Relaxed structures: Mo2STe3

One point defect at a time was put into Mo2STe3: Mo vacancy (site 2 of 3); S-on-Mo antisite (site 2 of 3); Mo-on-Te antisite (site 3 of 3). The perfect cell has 36 atoms. Its lattice was held, and the atoms relaxed.

A neutral Mo vacancy (site 2 of 3) in Mo2STe3 (P-6m2), 36-atom cell, spin-polarized, relaxed in r2SCAN+rVV10:
{"group": "P31m", "cell": {"a": 5.96, "c": 27.51}, "sites": [["Mo", "1a", 0, 0, 0.2382], ["Mo", "2b", "1/3", "2/3", 0.2382], ["Mo", "2b", "1/3", "2/3", 0.762], ["Mo", "3c", 0, 0.3336, 0.0011], ["Mo", "3c", 0, 0.3337, 0.4988], ["S", "1a", 0, 0, 0.0546], ["S", "1a", 0, 0, 0.9477], ["S", "2b", "1/3", "2/3", 0.0546], ["S", "2b", "1/3", "2/3", 0.9475], ["Te", "1a", 0, 0, 0.4322], ["Te", "1a", 0, 0, 0.5653], ["Te", "2b", "1/3", "2/3", 0.4321], ["Te", "2b", "1/3", "2/3", 0.5656], ["Te", "3c", 0, 0.3138, 0.8281], ["Te", "3c", 0, 0.3146, 0.6957], ["Te", "3c", 0, 0.3333, 0.3048], ["Te", "3c", 0, 0.3333, 0.1715]]}

A neutral Mo vacancy (site 2 of 3) in Mo2STe3 (P-6m2), 36-atom cell, spin-polarized, relaxed in rVV10:
{"group": "P31m", "cell": {"a": 6.055, "c": 27.57}, "sites": [["Mo", "1a", 0, 0, 0.2378], ["Mo", "2b", "1/3", "2/3", 0.2378], ["Mo", "2b", "1/3", "2/3", 0.7624], ["Mo", "3c", 0, 0.3336, 0.001], ["Mo", "3c", 0, 0.334, 0.4988], ["S", "1a", 0, 0, 0.0551], ["S", "1a", 0, 0, 0.9472], ["S", "2b", "1/3", "2/3", 0.0551], ["S", "2b", "1/3", "2/3", 0.9469], ["Te", "1a", 0, 0, 0.4313], ["Te", "1a", 0, 0, 0.5662], ["Te", "2b", "1/3", "2/3", 0.4311], ["Te", "2b", "1/3", "2/3", 0.5666], ["Te", "3c", 0, 0.3161, 0.8297], ["Te", "3c", 0, 0.3164, 0.6951], ["Te", "3c", 0, 0.3333, 0.3054], ["Te", "3c", 0, 0.3333, 0.1702]]}

A neutral S-on-Mo antisite (site 2 of 3) in Mo2STe3 (P-6m2), 36-atom cell, spin-polarized, relaxed in r2SCAN+rVV10:
{"group": "P31m", "cell": {"a": 5.96, "c": 27.51}, "sites": [["Mo", "1a", 0, 0, 0.2378], ["Mo", "2b", "1/3", "2/3", 0.2378], ["Mo", "2b", "1/3", "2/3", 0.7563], ["Mo", "3c", 0, 0.333, 0.001], ["Mo", "3c", 0, 0.3337, 0.4973], ["S", "1a", 0, 0, 0.0545], ["S", "1a", 0, 0, 0.7966], ["S", "1a", 0, 0, 0.947], ["S", "2b", "1/3", "2/3", 0.0547], ["S", "2b", "1/3", "2/3", 0.9478], ["Te", "1a", 0, 0, 0.4308], ["Te", "1a", 0, 0, 0.5638], ["Te", "2b", "1/3", "2/3", 0.4307], ["Te", "2b", "1/3", "2/3", 0.564], ["Te", "3c", 0, 0.323, 0.6914], ["Te", "3c", 0, 0.3333, 0.1712], ["Te", "3c", 0, 0.3333, 0.3044], ["Te", "3c", 0, 0.3815, 0.8303]]}

A neutral S-on-Mo antisite (site 2 of 3) in Mo2STe3 (P-6m2), 36-atom cell, spin-polarized, relaxed in rVV10:
{"group": "P31m", "cell": {"a": 6.055, "c": 27.57}, "sites": [["Mo", "1a", 0, 0, 0.2373], ["Mo", "2b", "1/3", "2/3", 0.2373], ["Mo", "2b", "1/3", "2/3", 0.7573], ["Mo", "3c", 0, 0.3329, 0.001], ["Mo", "3c", 0, 0.3339, 0.4973], ["S", "1a", 0, 0, 0.0551], ["S", "1a", 0, 0, 0.796], ["S", "1a", 0, 0, 0.9464], ["S", "2b", "1/3", "2/3", 0.0553], ["S", "2b", "1/3", "2/3", 0.9474], ["Te", "1a", 0, 0, 0.4298], ["Te", "1a", 0, 0, 0.5647], ["Te", "2b", "1/3", "2/3", 0.4296], ["Te", "2b", "1/3", "2/3", 0.5649], ["Te", "3c", 0, 0.3251, 0.6908], ["Te", "3c", 0, 0.3333, 0.3049], ["Te", "3c", 0, 0.3333, 0.1698], ["Te", "3c", 0, 0.3784, 0.8319]]}

A neutral Mo-on-Te antisite (site 3 of 3) in Mo2STe3 (P-6m2), 36-atom cell, spin-polarized, relaxed in r2SCAN+rVV10:
{"group": "P31m", "cell": {"a": 5.96, "c": 27.51}, "sites": [["Mo", "1a", 0, 0, 0.2395], ["Mo", "1a", 0, 0, 0.5651], ["Mo", "1a", 0, 0, 0.7598], ["Mo", "2b", "1/3", "2/3", 0.2393], ["Mo", "2b", "1/3", "2/3", 0.759], ["Mo", "3c", 0, 0.3107, 0.5038], ["Mo", "3c", 0, 0.3333, 0.9989], ["S", "1a", 0, 0, 0.0525], ["S", "1a", 0, 0, 0.9453], ["S", "2b", "1/3", "2/3", 0.0526], ["S", "2b", "1/3", "2/3", 0.9453], ["Te", "1a", 0, 0, 0.4319], ["Te", "2b", "1/3", "2/3", 0.4367], ["Te", "2b", "1/3", "2/3", 0.5701], ["Te", "3c", 0, 0.3304, 0.6927], ["Te", "3c", 0, 0.3331, 0.1726], ["Te", "3c", 0, 0.3339, 0.3059], ["Te", "3c", 0, 0.3344, 0.8262]]}

A neutral Mo-on-Te antisite (site 3 of 3) in Mo2STe3 (P-6m2), 36-atom cell, spin-polarized, relaxed in rVV10 (doubtful):
{"group": "P31m", "cell": {"a": 6.055, "c": 27.57}, "sites": [["Mo", "1a", 0, 0, 0.2381], ["Mo", "1a", 0, 0, 0.562], ["Mo", "1a", 0, 0, 0.7616], ["Mo", "2b", "1/3", "2/3", 0.2378], ["Mo", "2b", "1/3", "2/3", 0.7609], ["Mo", "3c", 0, 0.3136, 0.5037], ["Mo", "3c", 0, 0.3333, 0.9993], ["S", "1a", 0, 0, 0.0534], ["S", "1a", 0, 0, 0.9452], ["S", "2b", "1/3", "2/3", 0.0535], ["S", "2b", "1/3", "2/3", 0.9453], ["Te", "1a", 0, 0, 0.4301], ["Te", "2b", "1/3", "2/3", 0.4344], ["Te", "2b", "1/3", "2/3", 0.5711], ["Te", "3c", 0, 0.3308, 0.6937], ["Te", "3c", 0, 0.3329, 0.1701], ["Te", "3c", 0, 0.3342, 0.829], ["Te", "3c", 0, 0.3342, 0.3054]]}
